Relaxed structures: Mg3Bi2

Films of Mg3Bi2 with (0001) faces were cut to different thicknesses. Each has the bulk's composition, and bare surfaces. The in-plane lattice was held at the bulk's, and all atoms relaxed.

Mg3Bi2 (R-3c), relaxed in PBEsol (VASP):
{"group": "R-3c", "cell": {"a": 7.514, "c": 17.189}, "sites": [["Bi", "12c", 0, 0, 0.1103], ["Mg", "18e", 0, 0.2499, 0.25]]}

The (0001) surface of Mg3Bi2 (R-3c), 8.6 Å film, relaxed in r2SCAN (VASP):
15
Lattice="7.5131 0 0 -3.7565 6.5065 0 0 0 19.6555" pbc="T T F"
Bi 3.757 2.169 6.555
Mg -1.036 2.776 7.295
Mg 1.87 4.221 7.295
Mg -0.834 6.016 7.295
Bi 0 0 7.439
Mg 5.703 0 9.828
Mg 0.905 1.568 9.828
Bi 3.757 2.169 9.787
Mg -2.851 4.939 9.828
Bi 0 4.338 9.869
Bi 0 0 12.217
Mg 2.922 0.491 12.36
Mg 5.627 2.285 12.36
Mg 2.721 3.73 12.36
Bi 0 4.338 13.1

The (0001) surface of Mg3Bi2 (R-3c), 8.6 Å film, relaxed in PBEsol (VASP):
15
Lattice="7.5139 0 0 -3.7569 6.5072 0 0 0 19.6555" pbc="T T F"
Bi 3.757 2.169 6.479
Bi 0 0 7.414
Mg -1.084 2.8 7.401
Mg 1.874 4.169 7.401
Mg -0.79 6.046 7.401
Bi 3.757 2.169 9.674
Mg 5.724 0 9.828
Mg 0.895 1.55 9.828
Mg -2.862 4.957 9.828
Bi 0 4.338 9.982
Bi 0 0 12.241
Mg 2.967 0.461 12.255
Mg 5.631 2.339 12.255
Mg 2.673 3.707 12.255
Bi 0 4.338 13.177

The (0001) surface of Mg3Bi2 (R-3c), 11.5 Å film, relaxed in r2SCAN (VASP):
20
Lattice="7.5131 0 0 -3.7565 6.5065 0 0 0 22.52" pbc="T T F"
Bi 3.757 2.169 5.461
Mg 2.933 0.283 7.346
Mg 5.802 2.399 7.346
Mg 2.535 3.825 7.346
Bi 0 0 7.631
Bi 0 4.338 8.877
Mg 0.846 1.732 9.866
Mg -2.68 4.908 9.866
Mg 1.834 6.373 9.866
Bi 3.757 2.169 10.273
Bi 0 0 12.247
Mg 2.911 0.437 12.654
Mg 5.679 2.302 12.654
Mg 2.68 3.767 12.654
Bi 0 4.338 13.643
Bi 3.757 2.169 14.889
Mg 0.824 1.886 15.174
Mg -2.535 4.85 15.174
Mg 1.711 6.277 15.174
Bi 0 0 17.059

The (0001) surface of Mg3Bi2 (R-3c), 11.5 Å film, relaxed in PBEsol (VASP):
20
Lattice="7.5139 0 0 -3.7569 6.5072 0 0 0 22.52" pbc="T T F"
Bi 3.757 2.169 5.533
Mg 2.966 0.306 7.476
Mg 5.766 2.416 7.476
Mg 2.539 3.786 7.476
Bi 0 0 7.643
Bi 0 4.338 8.996
Mg 0.813 1.715 9.923
Mg -2.678 4.946 9.923
Mg 1.866 6.354 9.923
Bi 3.757 2.169 10.193
Bi 0 0 12.327
Mg 2.944 0.454 12.597
Mg 5.648 2.323 12.597
Mg 2.678 3.73 12.597
Bi 0 4.338 13.524
Bi 3.757 2.169 14.877
Mg 0.791 1.863 15.044
Mg -2.539 4.891 15.044
Mg 1.748 6.261 15.044
Bi 0 0 16.987

The (0001) surface of Mg3Bi2 (R-3c), 14.3 Å film, relaxed in r2SCAN (VASP):
25
Lattice="7.5131 0 0 -3.7565 6.5065 0 0 0 25.3844" pbc="T T F"
Bi 3.757 2.169 5.454
Mg 2.906 0.247 7.276
Mg 5.846 2.393 7.276
Mg 2.517 3.867 7.276
Bi 0 0 7.631
Bi 0 4.338 8.789
Mg 0.838 1.749 9.869
Mg -2.661 4.906 9.869
Mg 1.823 6.358 9.869
Bi 3.757 2.169 10.341
Bi 0 0 12.226
Mg 2.804 0.519 12.692
Mg 5.662 2.169 12.692
Mg 2.804 3.819 12.692
Bi 0 4.338 13.158
Bi 3.757 2.169 15.043
Mg 0.838 2.589 15.516
Mg -1.933 4.487 15.516
Mg 1.096 5.938 15.516
Bi 0 0 16.595
Bi 0 4.338 17.754
Mg 2.517 0.471 18.108
Mg 5.846 1.945 18.108
Mg 2.906 4.091 18.108
Bi 3.757 2.169 19.93

The (0001) surface of Mg3Bi2 (R-3c), 14.3 Å film, relaxed in PBEsol (VASP):
25
Lattice="7.5139 0 0 -3.7569 6.5072 0 0 0 25.3844" pbc="T T F"
Bi 3.757 2.169 5.603
Mg 2.939 0.293 7.507
Mg 5.791 2.399 7.507
Mg 2.541 3.815 7.507
Bi 0 0 7.698
Bi 0 4.338 8.96
Mg 0.78 1.728 10.007
Mg -2.651 4.968 10.007
Mg 1.871 6.319 10.007
Bi 3.757 2.169 10.288
Bi 0 0 12.453
Mg 2.826 0.557 12.692
Mg 5.618 2.169 12.692
Mg 2.826 3.781 12.692
Bi 0 4.338 12.931
Bi 3.757 2.169 15.097
Mg 0.78 2.61 15.378
Mg -1.886 4.527 15.378
Mg 1.106 5.877 15.378
Bi 0 0 16.424
Bi 0 4.338 17.686
Mg 2.541 0.523 17.877
Mg 5.791 1.939 17.877
Mg 2.939 4.045 17.877
Bi 3.757 2.169 19.782

The (0001) surface of Mg3Bi2 (R-3c), 17.2 Å film, relaxed in r2SCAN (VASP):
30
Lattice="7.5131 0 0 -3.7565 6.5065 0 0 0 28.2488" pbc="T T F"
Bi 3.757 2.169 5.412
Mg 2.921 0.236 7.234
Mg 5.848 2.412 7.234
Mg 2.5 3.859 7.234
Bi 0 0 7.507
Bi 0 4.338 8.794
Mg 0.862 1.719 9.765
Mg -2.699 4.901 9.765
Mg 1.837 6.393 9.765
Bi 3.757 2.169 10.305
Bi 0 0 12.103
Mg 2.788 0.509 12.665
Mg 5.678 2.16 12.665
Mg 2.803 3.837 12.665
Bi 0 4.338 13.253
Bi 3.757 2.169 14.996
Mg 0.954 2.669 15.584
Mg -1.922 4.346 15.584
Mg 0.968 5.998 15.584
Bi 0 0 16.146
Bi 0 4.338 17.944
Mg 1.92 0.113 18.484
Mg 6.455 1.606 18.484
Mg 2.895 4.788 18.484
Bi 3.757 2.169 19.455
Bi 0 0 20.742
Mg 1.256 2.648 21.015
Mg -2.092 4.095 21.015
Mg 0.835 6.271 21.015
Bi 0 4.338 22.837

The (0001) surface of Mg3Bi2 (R-3c), 17.2 Å film, relaxed in PBEsol (VASP):
30
Lattice="7.5139 0 0 -3.7569 6.5072 0 0 0 28.2488" pbc="T T F"
Bi 3.757 2.169 5.605
Mg 2.967 0.27 7.507
Mg 5.796 2.434 7.507
Mg 2.508 3.802 7.507
Bi 0 0 7.564
Bi 0 4.338 9.058
Mg 0.823 1.68 9.891
Mg -2.714 4.955 9.891
Mg 1.891 6.38 9.891
Bi 3.757 2.169 10.273
Bi 0 0 12.294
Mg 2.816 0.542 12.688
Mg 5.637 2.168 12.688
Mg 2.818 3.798 12.688
Bi 0 4.338 13.161
Bi 3.757 2.169 15.088
Mg 0.939 2.71 15.561
Mg -1.88 4.339 15.561
Mg 0.941 5.965 15.561
Bi 0 0 15.955
Bi 0 4.338 17.976
Mg 1.866 0.127 18.358
Mg 6.471 1.553 18.358
Mg 2.934 4.827 18.358
Bi 3.757 2.169 19.191
Bi 0 0 20.685
Mg 1.249 2.705 20.741
Mg -2.039 4.073 20.741
Mg 0.79 6.237 20.741
Bi 0 4.338 22.643
